Relaxed structures: NiTiO3

The amount of Mn in NiTiO3 was varied, by putting it in place of one Ti atom in cells of 70, 40 and 20 atoms. In each cell the atoms and the lattice relaxed.

NiTiO3 (R-3), spin-polarized, not the ground state, relaxed in PBEsol+U (VASP):
{"group": "R-3", "cell": {"a": 5.028, "c": 13.642}, "sites": [["Ni", "6c", 0, 0, 0.1496], ["O", "18f", 0.0111, 0.3112, 0.2522], ["Ti", "6c", 0, 0, 0.3543]]}

Mn substituting for Ti in NiTiO3 (R-3), 7.14% Mn, spin-polarized, not the ground state, relaxed in HSE06 (our DFT code):
{"group": "R3", "cell": {"a": 13.264, "c": 13.779}, "sites": [["Mn", "3a", 0, 0, 0.3465], ["Ni", "3a", 0, 0, 0.1486], ["Ni", "3a", 0, 0, 0.85], ["Ni", "9b", 0.0468, 0.236, 0.517], ["Ni", "9b", 0.0472, 0.2385, 0.8165], ["Ni", "9b", 0.1428, 0.7148, 0.85], ["Ni", "9b", 0.1446, 0.7143, 0.1492], ["O", "9b", 0.0023, 0.6791, 0.5868], ["O", "9b", 0.0148, 0.3451, 0.08], ["O", "9b", 0.0348, 0.8943, 0.5875], ["O", "9b", 0.0375, 0.5737, 0.4127], ["O", "9b", 0.0454, 0.5591, 0.0804], ["O", "9b", 0.0461, 0.9164, 0.2557], ["O", "9b", 0.0578, 0.9022, 0.9204], ["O", "9b", 0.0601, 0.5816, 0.7469], ["O", "9b", 0.1304, 0.3711, 0.9202], ["O", "9b", 0.133, 0.0499, 0.7465], ["O", "9b", 0.1368, 0.0348, 0.4113], ["O", "9b", 0.1447, 0.3927, 0.587], ["O", "9b", 0.1523, 0.3771, 0.2543], ["O", "9b", 0.1556, 0.0574, 0.0799], ["Ti", "3a", 0, 0, 0.6437], ["Ti", "9b", 0.0462, 0.2359, 0.3128], ["Ti", "9b", 0.0483, 0.238, 0.0223], ["Ti", "9b", 0.1426, 0.715, 0.6439], ["Ti", "9b", 0.1432, 0.7153, 0.3558]]}

Mn substituting for Ti in NiTiO3 (R-3), 7.14% Mn, spin-polarized, not the ground state, relaxed in PBEsol (our DFT code):
{"group": "R3", "cell": {"a": 13.214, "c": 13.543}, "sites": [["Mn", "3a", 0, 0, 0.3468], ["Ni", "3a", 0, 0, 0.1509], ["Ni", "3a", 0, 0, 0.848], ["Ni", "9b", 0.0466, 0.2359, 0.5148], ["Ni", "9b", 0.0473, 0.2385, 0.8184], ["Ni", "9b", 0.1429, 0.7148, 0.848], ["Ni", "9b", 0.1447, 0.7148, 0.1512], ["O", "9b", 0.0102, 0.6669, 0.2516], ["O", "9b", 0.0121, 0.3448, 0.0819], ["O", "9b", 0.0373, 0.8943, 0.5858], ["O", "9b", 0.0377, 0.5715, 0.4146], ["O", "9b", 0.0439, 0.9133, 0.2538], ["O", "9b", 0.0481, 0.562, 0.0821], ["O", "9b", 0.0577, 0.9045, 0.9185], ["O", "9b", 0.0578, 0.5815, 0.7486], ["O", "9b", 0.1326, 0.3712, 0.9183], ["O", "9b", 0.1331, 0.0475, 0.7483], ["O", "9b", 0.139, 0.0371, 0.414], ["O", "9b", 0.1422, 0.3901, 0.5851], ["O", "9b", 0.1519, 0.3793, 0.2525], ["O", "9b", 0.1531, 0.0573, 0.0815], ["Ti", "3a", 0, 0, 0.6434], ["Ti", "9b", 0.0463, 0.2356, 0.3126], ["Ti", "9b", 0.0481, 0.2382, 0.0224], ["Ti", "9b", 0.1426, 0.7149, 0.6436], ["Ti", "9b", 0.1432, 0.7153, 0.3561]]}

Mn substituting for Ti in NiTiO3 (R-3), 7.14% Mn, spin-polarized, not the ground state, relaxed in r2SCAN (our DFT code):
{"group": "R3", "cell": {"a": 13.274, "c": 13.714}, "sites": [["Mn", "3a", 0, 0, 0.6526], ["Ni", "3a", 0, 0, 0.1507], ["Ni", "3a", 0, 0, 0.8506], ["Ni", "9b", 0.0477, 0.8113, 0.5168], ["Ni", "9b", 0.0481, 0.8095, 0.8173], ["Ni", "9b", 0.1421, 0.4282, 0.8495], ["Ni", "9b", 0.1441, 0.4306, 0.1505], ["O", "9b", 0.0019, 0.3217, 0.5857], ["O", "9b", 0.0114, 0.6678, 0.0808], ["O", "9b", 0.0357, 0.1381, 0.5875], ["O", "9b", 0.0377, 0.4647, 0.4141], ["O", "9b", 0.045, 0.4857, 0.08], ["O", "9b", 0.0488, 0.1329, 0.2526], ["O", "9b", 0.0574, 0.1544, 0.9193], ["O", "9b", 0.0583, 0.4769, 0.7473], ["O", "9b", 0.1301, 0.0848, 0.7452], ["O", "9b", 0.1315, 0.7607, 0.9196], ["O", "9b", 0.1416, 0.1057, 0.4135], ["O", "9b", 0.1441, 0.7517, 0.5856], ["O", "9b", 0.153, 0.7731, 0.2522], ["O", "9b", 0.1545, 0.0967, 0.0805], ["Ti", "3a", 0, 0, 0.3569], ["Ti", "9b", 0.0482, 0.8092, 0.0234], ["Ti", "9b", 0.0485, 0.8099, 0.3102], ["Ti", "9b", 0.1435, 0.4286, 0.6437], ["Ti", "9b", 0.1436, 0.4307, 0.3546]]}

Mn substituting for Ti in NiTiO3 (R-3), 12.5% Mn, spin-polarized, not the ground state, relaxed in HSE06 (our DFT code):
{"group": "R3", "cell": {"a": 10.017, "c": 13.76}, "sites": [["Mn", "3a", 0, 0, 0.3465], ["Ni", "3a", 0, 0, 0.1484], ["Ni", "3a", 0, 0, 0.8509], ["Ni", "9b", 0.002, 0.5011, 0.1489], ["Ni", "9b", 0.1674, 0.8315, 0.1835], ["O", "9b", 0.0084, 0.8507, 0.7463], ["O", "9b", 0.009, 0.3243, 0.0811], ["O", "9b", 0.0099, 0.8235, 0.0799], ["O", "9b", 0.0175, 0.1761, 0.5877], ["O", "9b", 0.0179, 0.6758, 0.5864], ["O", "9b", 0.1531, 0.0044, 0.2555], ["O", "9b", 0.1562, 0.4819, 0.588], ["O", "9b", 0.1713, 0.1547, 0.4112], ["Ti", "3a", 0, 0, 0.6445], ["Ti", "9b", 0.0003, 0.4985, 0.3556], ["Ti", "9b", 0.1657, 0.83, 0.979]]}

Mn substituting for Ti in NiTiO3 (R-3), 12.5% Mn, spin-polarized, not the ground state, relaxed in PBEsol (our DFT code):
{"group": "R3", "cell": {"a": 9.976, "c": 13.531}, "sites": [["Mn", "3a", 0, 0, 0.3467], ["Ni", "3a", 0, 0, 0.1507], ["Ni", "3a", 0, 0, 0.8488], ["Ni", "9b", 0.0017, 0.5011, 0.151], ["Ni", "9b", 0.1672, 0.8311, 0.1813], ["O", "9b", 0.0051, 0.8483, 0.7481], ["O", "9b", 0.0054, 0.3488, 0.7492], ["O", "9b", 0.0107, 0.827, 0.0818], ["O", "9b", 0.0152, 0.1771, 0.586], ["O", "9b", 0.0157, 0.6767, 0.5848], ["O", "9b", 0.1527, 0.0004, 0.2536], ["O", "9b", 0.1596, 0.4845, 0.5861], ["O", "9b", 0.1718, 0.1578, 0.4136], ["Ti", "3a", 0, 0, 0.6443], ["Ti", "9b", 0, 0.4988, 0.3556], ["Ti", "9b", 0.1667, 0.8305, 0.9789]]}

Mn substituting for Ti in NiTiO3 (R-3), 12.5% Mn, spin-polarized, not the ground state, relaxed in r2SCAN (our DFT code):
{"group": "R3", "cell": {"a": 10.021, "c": 13.699}, "sites": [["Mn", "3a", 0, 0, 0.3472], ["Ni", "3a", 0, 0, 0.1494], ["Ni", "3a", 0, 0, 0.85], ["Ni", "9b", 0.002, 0.5011, 0.1498], ["Ni", "9b", 0.1673, 0.8314, 0.1826], ["O", "9b", 0.0067, 0.8495, 0.7472], ["O", "9b", 0.0074, 0.3501, 0.7486], ["O", "9b", 0.0104, 0.8252, 0.0809], ["O", "9b", 0.0164, 0.1766, 0.5868], ["O", "9b", 0.0168, 0.6763, 0.5855], ["O", "9b", 0.1529, 0.0026, 0.2545], ["O", "9b", 0.1579, 0.4832, 0.5869], ["O", "9b", 0.1718, 0.1562, 0.4125], ["Ti", "3a", 0, 0, 0.6437], ["Ti", "9b", 0.0003, 0.4988, 0.3563], ["Ti", "9b", 0.166, 0.8303, 0.9783]]}

Mn substituting for Ti in NiTiO3 (R-3), 25% Mn, spin-polarized, not the ground state, relaxed in HSE06 (our DFT code):
20
Lattice="-4.9938 0 0 -2.4969 -4.3248 0 2.4969 -1.4416 9.1621" pbc="T T T"
Ti -2.497 -1.442 0.216
O -4.289 -4.22 1.06
O -1.51 -2.826 1.06
O -4.189 -1.604 1.06
Ni -2.497 -4.325 2.045
Ni -4.994 -2.883 2.534
O -5.964 -4.401 3.475
O -3.194 -2.964 3.475
O -0.83 -1.284 3.475
Ti -2.497 -1.442 4.272
Ti -2.497 -4.325 4.907
O -4.174 -4.473 5.675
O -1.787 -2.798 5.675
O 0.967 -1.378 5.675
Ni 0 -2.883 6.639
Ni -2.497 -1.442 7.143
O -0.869 -4.169 8.082
O -3.446 -2.993 8.082
O -0.679 -1.487 8.082
Mn -2.497 -4.325 8.99

Mn substituting for Ti in NiTiO3 (R-3), 25% Mn, spin-polarized, not the ground state, relaxed in PBEsol (our DFT code):
20
Lattice="-4.9729 0 0 -2.4865 -4.3067 0 2.4865 -1.4356 9.0103" pbc="T T T"
Ti -2.486 -1.436 0.216
O -4.237 -4.202 1.069
O -1.521 -2.843 1.069
O -4.188 -1.568 1.069
Ni -2.486 -4.307 2.037
Ni -4.973 -2.871 2.457
O -5.933 -4.354 3.396
O -3.209 -2.961 3.396
O -0.804 -1.299 3.396
Ti -2.486 -1.436 4.198
Ti -2.486 -4.307 4.834
O -4.18 -4.433 5.605
O -1.749 -2.777 5.605
O 0.957 -1.403 5.605
Ni 0 -2.871 6.571
Ni -2.486 -1.436 6.998
O -0.847 -4.179 7.915
O -3.417 -2.951 7.915
O -0.709 -1.484 7.915
Mn -2.486 -4.307 8.838

Mn substituting for Ti in NiTiO3 (R-3), 25% Mn, spin-polarized, not the ground state, relaxed in r2SCAN (our DFT code):
20
Lattice="-4.9957 0 0 -2.4978 -4.3264 0 2.4978 -1.4421 9.1195" pbc="T T T"
Ti -2.498 -1.442 0.227
O -4.274 -4.221 1.069
O -1.518 -2.841 1.069
O -4.199 -1.591 1.069
Ni -2.498 -4.326 2.046
Ni -4.996 -2.884 2.508
O -5.963 -4.389 3.446
O -3.209 -2.97 3.446
O -0.82 -1.294 3.446
Ti -2.498 -1.442 4.243
Ti -2.498 -4.326 4.896
O -4.187 -4.465 5.662
O -1.773 -2.794 5.662
O 0.964 -1.394 5.662
Ni 0 -2.884 6.627
Ni -2.498 -1.442 7.098
O -0.86 -4.182 8.027
O -3.442 -2.98 8.027
O -0.694 -1.491 8.027
Mn -2.498 -4.326 8.937

Mn substituting for Ti in NiTiO3 (R-3), 25% Mn, spin-polarized, not the ground state, relaxed in PBEsol+U (VASP):
20
Lattice="-5.0005 0 0 -2.5002 -4.3305 0 2.5002 -1.4435 9.0708" pbc="T T T"
Ti -2.5 -1.444 0.213
O -4.273 -4.213 1.081
O -1.512 -2.854 1.081
O -4.215 -1.594 1.081
Ni -2.5 -4.331 2.023
Ni -5 -2.887 2.505
O -5.977 -4.381 3.419
O -3.218 -2.985 3.419
O -0.806 -1.294 3.419
Ti -2.5 -1.444 4.25
Ti -2.5 -4.331 4.835
O -4.205 -4.47 5.64
O -1.769 -2.785 5.64
O 0.973 -1.406 5.64
Ni 0 -2.887 6.572
Ni -2.5 -1.444 7.068
O -0.842 -4.184 7.975
O -3.456 -2.968 7.975
O -0.702 -1.509 7.975
Mn -2.5 -4.331 8.897
